Tetragonal HfCo2Cu from first principles

HfCo2Cu was derived from HfRh2Cu (P4/mmm) by replacing Rh by Co.

We optimised the atoms and lattice with plane-wave r2SCAN in our DFT code, keeping the symmetry. For comparison we relaxed it with PBEsol (VASP) and the machine-learned potential MACE-MPA-0.

Computing times, on virtual CPUs of a shared AMD EPYC server
Method | k-points | One run
r2SCAN (our DFT code) | 9×9×9 | 52 s on 1 CPU
r2SCAN (VASP) | 9×9×9 | not given
PBEsol (VASP) | 9×9×9 | not given
r2SCAN+SOC (VASP) | 9×9×9 | not given
TPSS (VASP) | 9×9×9 | not given
MACE-MPA-0 | n/a | under 1 s on 1 CPU
PBEsol+DMFT (w2dynamics) | 18×16×16 | not given
One run is the wall time to compute the 4-atom cell from scratch, at fixed geometry with those k-points, plus any analysis of its bands, orbitals and charges, which differs between methods. DMFT's k-points and times are for primitive cells, which can have fewer atoms, and one run covers its bands and all the iterations of its loop.

r2SCAN tends to overstate a metal's moments. Bulk HfCo2Cu was computed with parallel spins. At its relaxed geometry under PBEsol, the lower of two antiparallel starts ends within 15 meV per magnetic atom, so the true order is left open. That test may not hold for r2SCAN, which finds much larger moments.

data_HfCo2Cu
_symmetry_space_group_name_H-M 'P4/mmm'
_symmetry_Int_Tables_number 123
_cell_length_a 3.829
_cell_length_b 3.829
_cell_length_c 3.499
_cell_angle_alpha 90
_cell_angle_beta 90
_cell_angle_gamma 90
loop_
_atom_site_label
_atom_site_fract_x
_atom_site_fract_y
_atom_site_fract_z
Cu1 0.5 0.5 0
Co1 0 0.5 0.5
Hf1 0 0 0

Formation energy (eV/atom): r2SCAN gives −0.102, PBEsol gives −0.240, MACE-MPA-0 gives −0.219
Spin moment per atom (μB): r2SCAN gives 0.21, PBEsol gives 0.16
Volume per atom (Å³): r2SCAN gives 12.82, PBEsol gives 12.49, MACE-MPA-0 gives 13.19
Bulk modulus (GPa): MACE-MPA-0 gives 181

It has no band gap in r2SCAN, and the states at the Fermi level are mainly Co d. The hybrid HSE06 in our DFT code has no result, as it relaxes the crystal to another structure. RPA@PBEsol in the program VASP has no result, as its orbitals don't keep the cell's spin state. Dynamical mean-field theory (PBEsol+DMFT in w2dynamics; U = 7.3 eV and J = 0.88 eV on Co d) describes the paramagnet at 600 K. Such results depend on U and J. The paramagnet is a Fermi liquid. It has a mass enhancement of 1.6 and no large unscreened d moment.

At 0 K, r2SCAN finds no imaginary vibration at the zone centre.